Crystal record: Y2Au2SiGe (Cm)

Y2Au2SiGe was modelled from YAuSi (P63mc) by replacing 50% of the Si by Ge in an ordered pattern.

Our DFT code relaxed the cell in r2SCAN, with our DFT code's soft PAW datasets, plane waves to 500 eV, Gaussian smearing of 0.1 eV. A copy was also relaxed with PBEsol (our DFT code) and the machine-learned potential PET-OMAD-S.

Computing times, on virtual CPUs of a shared AMD EPYC server
Method | k-points | One run
r2SCAN (our DFT code) | 7×7×7 | 3.8 min on 2 CPUs
PBEsol (our DFT code) | 7×7×7 | 3.9 min on 1 CPU
r2SCAN+SOC (our DFT code) | 7×7×7 | 7 min on 8 CPUs
SCAN+rVV10 (VASP) | 7×7×7 | not given
HSE06 (our DFT code) | 7×7×7 | 90 s on 16 CPUs
PET-OMAD-S | n/a | under 1 s on 1 CPU
One run is the wall time to compute the 12-atom cell from scratch, at fixed geometry with those k-points, plus any analysis of its bands, orbitals and charges, which differs between methods.

The density of states is a broadened average over interpolated bands, and can be 20% or more from the value at the Fermi level itself. A review of the runs doubts the density of states, as the average over energy may be far from the value at the Fermi level itself, and can even change the other way.

The crystal is monoclinic, Cm (No. 8), with a = 17.008 Å, b = 4.339 Å, c = 7.530 Å, β = 116.3°. Its sites are Ge 2a (0.3914, 0, 0.727), 2a (0.6425, 0, 0.308); Si 2a (0.8885, 0, 0.220), 2a (0.1374, 0, 0.805); Y 2a (0.0006, 0, 0.002), 2a (0.4993, 0, 0.499), 2a (0.2494, 0, 0.246), 2a (0.7504, 0, 0.753); Au 2a (0.1142, 0, 0.456), 2a (0.6150, 0, 0.941), 2a (0.8630, 0, 0.521), 2a (0.3663, 0, 0.040).

Formation energy (eV/atom): r2SCAN gives −0.928, PBEsol gives −0.905, PET-OMAD-S gives −0.903
Volume per atom (Å³): r2SCAN gives 20.76, PBEsol gives 19.98, PET-OMAD-S gives 19.99
Bulk modulus (GPa): r2SCAN gives 96, PBEsol gives 105, PET-OMAD-S gives 98
Density of states within 0.4 eV of E_F (states/eV per atom): r2SCAN gives 0.38, PBEsol gives 0.41

It has no band gap in r2SCAN. It has none in HSE06 either. TM in the program VASP has no result, as its relaxation didn't settle in 14 steps.

At 0 K, PBEsol finds no imaginary vibration at the zone centre. Its r2SCAN energy of mixing from YAuSi and YAuGe in the P63mc structure is +4 meV/atom.